Relaxed structures: K2NaAlF6

In K2NaAlF6, every Al atom was replaced by Sc, Rh or In. Each began in the structure of K2NaAlF6, and the atoms and the lattice relaxed within its symmetry.

K2NaAlF6 (Fm-3m), relaxed in PBEsol (VASP):
{"group": "Fm-3m", "cell": {"a": 8.118}, "sites": [["Al", "4a", 0, 0, 0], ["F", "24e", 0, 0, 0.2242], ["K", "8c", 0.25, 0.25, 0.25], ["Na", "4b", 0, 0, 0.5]]}

K2NaAlF6 (Fm-3m), relaxed in optB88-vdW (CP2K):
{"group": "Fm-3m", "cell": {"a": 8.112}, "sites": [["Al", "4a", 0, 0, 0], ["F", "24e", 0, 0, 0.2255], ["K", "8c", 0.25, 0.25, 0.25], ["Na", "4b", 0, 0, 0.5]]}

K2NaScF6 (Fm-3m), unstable to distortion according to a learned potential, relaxed in PBEsol (VASP):
{"group": "Fm-3m", "cell": {"a": 8.461}, "sites": [["F", "24e", 0, 0, 0.2371], ["K", "8c", 0.25, 0.25, 0.25], ["Na", "4b", 0, 0, 0.5], ["Sc", "4a", 0, 0, 0]]}

K2NaRhF6 (Fm-3m), relaxed in PBEsol (VASP):
{"group": "Fm-3m", "cell": {"a": 8.346}, "sites": [["F", "24e", 0, 0, 0.2364], ["K", "8c", 0.25, 0.25, 0.25], ["Na", "4b", 0, 0, 0.5], ["Rh", "4a", 0, 0, 0]]}

K2NaRhF6 (Fm-3m), relaxed in optB88-vdW (CP2K):
{"group": "Fm-3m", "cell": {"a": 8.36}, "sites": [["F", "24e", 0, 0, 0.2393], ["K", "8c", 0.25, 0.25, 0.25], ["Na", "4b", 0, 0, 0.5], ["Rh", "4a", 0, 0, 0]]}

K2NaScF6 (Fm-3m), held on the lattice of K2NaAlF6, relaxed in PBEsol (VASP):
{"group": "Fm-3m", "cell": {"a": 8.118}, "sites": [["F", "24e", 0, 0, 0.2425], ["K", "8c", 0.25, 0.25, 0.25], ["Na", "4b", 0, 0, 0.5], ["Sc", "4a", 0, 0, 0]]}

K2NaScF6 (Fm-3m), held on the lattice of K2NaAlF6, relaxed in optB88-vdW (CP2K):
{"group": "Fm-3m", "cell": {"a": 8.113}, "sites": [["F", "24e", 0, 0, 0.2432], ["K", "8c", 0.25, 0.25, 0.25], ["Na", "4b", 0, 0, 0.5], ["Sc", "4a", 0, 0, 0]]}
